Relaxed structures: PbI2

In PbI2, a fraction x of the Pb atoms was replaced by Sn. Every composition used one cell of 12 atoms with 4 of these sites, and the atoms and the lattice relaxed.

SnI2 (P-3m1), relaxed in PBE+D3(BJ) (VASP):
{"group": "P-3m1", "cell": {"a": 4.47, "c": 6.967}, "sites": [["I", "2d", "1/3", "2/3", 0.7316], ["Sn", "1a", 0, 0, 0]]}
